MgZn5S4Te2 (R3)

MgZn5S4Te2 was built from HgZn5S4Te2 (R3; itself made from ZnS by substitution) by replacing Hg by Mg.

PBEsol: plane-wave DFT (VASP), gave the structure
HSE06: hybrid DFT (VASP), at the PBEsol geometry
PET-OMat-S: machine-learned potential, relaxed for itself
LDA: plane-wave DFT (GPAW), relaxed for itself

Computing times, on virtual CPUs of a shared Intel Xeon server
Method | k-points | One run
PBEsol (VASP) | 4×4×4 | not given
LDA (GPAW) | 4×4×4 | 3.5 min on 2 CPUs
HSE06 (VASP) | 2×2×2 | not given
PET-OMat-S | n/a | under 1 s on 1 CPU
One run is the wall time to compute the 12-atom cell from scratch, at fixed geometry with those k-points, plus any analysis of its bands, orbitals and charges, which differs between methods.

Spin-orbit coupling is left out of the properties listed below, though the crystal holds Te. The formation energy's elemental references include the S8 molecule.

{"space_group": "R3 (No. 146, hexagonal axes)", "abc_angstrom": [6.91, 6.91, 19.648], "angles": [90, 90, 120], "sites": [["S", "9b", 0.6582, 0.0039, 0.209], ["S", "3a", 0, 0, 0.0399], ["Zn", "9b", 0.3597, 0.3321, 0.327], ["Zn", "3a", 0, 0, 0.8396], ["Zn", "3a", 0, 0, 0.5106], ["Te", "3a", 0, 0, 0.7076], ["Te", "3a", 0, 0, 0.3766], ["Mg", "3a", 0, 0, 0.1678]]}

Mg has 4 S at 2.51 Å.

Band gap (eV): PBEsol gives 1.43, HSE06 gives 2.54, LDA gives 1.48
Formation energy (eV/atom): PBEsol gives −0.739, PET-OMat-S gives −0.766, LDA gives −0.805
Volume per atom (Å³): PBEsol gives 22.57, PET-OMat-S gives 23.67, LDA gives 21.68
Mean static permittivity: PBEsol gives 9.6
Bulk modulus (GPa): PBEsol gives 63, PET-OMat-S gives 55
Harmonic-mean electron mass (m_e): PBEsol gives 0.178

In PBEsol the gap is direct; the valence edge is mainly Te p and S p; the conduction edge is mainly Zn s and S s.

At 0 K, PBEsol finds no imaginary vibration at the zone centre.